Tetragonal Co3Ni from first principles

The starting structure is that of FeCo3 (P4/mmm), with Fe replaced by Ni.

VASP relaxed the cell in PBEsol, with PBE PAW potentials (Co, Ni), a 450 eV cutoff, Gaussian smearing of 0.1 eV. A copy was also relaxed with the machine-learned potential MACE-MPA-0.

Computing times, on virtual CPUs of a shared AMD EPYC server
Method | k-points | One run
PBEsol (VASP) | 16×16×6 | 3.9 min on 1 CPU
MACE-MPA-0 | n/a | 1.5 s on 1 CPU
One run is the wall time to compute the 4-atom cell from scratch, at fixed geometry with those k-points, plus any analysis of its bands, orbitals and charges, which differs between methods.

The Fermi velocity is from interpolated bands, which at times puts it 10 to 20% too low. The density of states is a broadened average over interpolated bands, and can be 20% or more from the value at the Fermi level itself. Bulk Co3Ni was computed with parallel spins. At its relaxed geometry under PBEsol, the lower of two antiparallel starts ends about 35 meV per magnetic atom higher, and no other order was tried.

Tetragonal, P4/mmm (No. 123), with a = 2.439 Å, c = 6.968 Å
Co 2h (1/2, 1/2, 0.252), 1b (0, 0, 1/2)
Ni 1a (0, 0, 0)

Property | PBEsol | MACE-MPA-0
Formation energy (eV/atom) | 0.008 | 0.009
Spin moment per atom (μB) | 1.36 | n/a
Volume per atom (Å³) | 10.36 | 10.93
Bulk modulus (GPa) | 238 | 213
Density of states at E_F (states/eV per atom) | 1.09 | n/a
Shear modulus (GPa) | 112 | 109
Debye temperature from elasticity (K) | 525 | 522
Highest phonon at Γ (cm⁻¹) | 260 | 236
Mean Fermi velocity (10⁵ m/s) | 3.1 | n/a

It has no band gap in PBEsol, and the states at the Fermi level are mainly Co d. PBEsol in the program GPAW has no result, as it didn't converge within the allowed steps.

A sample of this composition has been made, with a cell that fits Fm-3m (Evdokimenko et al., 2022).

At 0 K, PBEsol finds no imaginary vibration at the zone centre.